Tetragonal Sr2BiNbO6 from first principles

This crystal was modelled from Sr2BiVO6 (I4/m; itself made from SrTiO3 by substitution) by replacing V by Nb.

The geometry is from PBE (Quantum ESPRESSO, 80 Ry cutoff) under symmetry constraints. Values from the machine-learned potential MACE-MPA-0+D3(BJ) follow a separate relaxation.

Computing times, on virtual CPUs of a shared server
Method | k-points | One run
PBE (Quantum ESPRESSO) | 6×6×6 | 2.3 min on 6 CPUs
MACE-MPA-0+D3(BJ) | n/a | under 1 s on 1 CPU
One run is the wall time to compute the 10-atom cell from scratch, at fixed geometry with those k-points, plus any analysis of its bands, orbitals and charges, which differs between methods.

A machine-learned potential finds that this structure, once disturbed, distorts and gains at least 26 meV per atom. Spin-orbit coupling is left out of the properties listed below, though the crystal holds Bi.

The crystal is tetragonal (I4/m). Its primitive cell in extended XYZ format, in Å:
10
Lattice="-2.9598 2.9598 4.3125 2.9598 -2.9598 4.3125 2.9598 2.9598 -4.3125" pbc="T T T"
O -1.175 2.045 4.313
O 0.914 1.785 0
O 2.045 1.175 4.313
O 4.134 0.914 0
O 0 0 6.626
O 0 0 1.999
Nb 0 0 0
Sr 0 2.96 2.156
Sr 2.96 0 2.156
Bi 0 0 4.313

Sr has 8 O at 2.62 to 2.96 Å; Nb has 6 O at 2.00 to 2.01 Å; Bi has 6 O at 2.31 to 2.36 Å.

Band gap (eV): PBE gives 2.24
Formation energy (eV/atom): PBE gives −2.418
Volume per atom (Å³): PBE gives 15.11, MACE-MPA-0+D3(BJ) gives 15.07

In PBE the gap is direct; the valence edge is mainly O p and Bi s; the conduction edge is mainly Nb d.

At 0 K, MACE-MPA-0+D3(BJ) finds it unstable, with imaginary vibration at the zone centre (down to 113i cm⁻¹).